IrSb3Se8 (R-3m)

This crystal was modelled from IrSb3S8 (R-3m) by replacing S by Se.

How was it computed?
The geometry is from r2SCAN+D3(BJ) (VASP, 520 eV cutoff) under symmetry constraints. Single-point runs followed with the hybrid HSE06+D3(BJ) (VASP). Values from rev-vdW-DF2 (VASP) follow a separate relaxation.

Computing times, on virtual CPUs of a shared Intel Xeon server
Method | k-points | One run
r2SCAN+D3(BJ) (VASP) | 6×6×6 | 5.6 min on 2 CPUs
rev-vdW-DF2 (VASP) | 6×6×6 | 3.3 min on 2 CPUs
MS-PBEl (VASP) | 6×6×6 | 5.6 min on 2 CPUs
HSE06+D3(BJ) (VASP) | 6×6×6 | 41 min on 16 CPUs
One run is the wall time to compute the 12-atom cell from scratch, at fixed geometry with those k-points, plus any analysis of its bands, orbitals and charges, which differs between methods. HSE06+D3(BJ) (VASP) takes its exact exchange from every second k-point along each axis.

HSE06+D3(BJ) tends to make a metal's bands too wide and its moments too large, so a GGA is often nearer to measurement. The density of states is a broadened average over interpolated bands, and can be 20% or more from the value at the Fermi level itself.

What does the calculation predict?
Formation energy (eV/atom): r2SCAN+D3(BJ) gives −0.275, rev-vdW-DF2 gives −0.217
Volume per atom (Å³): r2SCAN+D3(BJ) gives 24.95, rev-vdW-DF2 gives 25.17
Density of states within 0.4 eV of E_F (states/eV per atom): r2SCAN+D3(BJ) gives 0.38, HSE06+D3(BJ) gives 0.32, rev-vdW-DF2 gives 0.40

It has no band gap in r2SCAN+D3(BJ). It has none in HSE06+D3(BJ) either.

Where are the atoms?
The crystal is trigonal, R-3m (No. 166, hexagonal axes), with a = 7.605 Å, c = 17.930 Å. Its sites are Se 6c (0, 0, 0.2400), 18h (0.1534, 0.3068, 0.0835); Sb 9e (0, 1/2, 0); Ir 3a (0, 0, 0).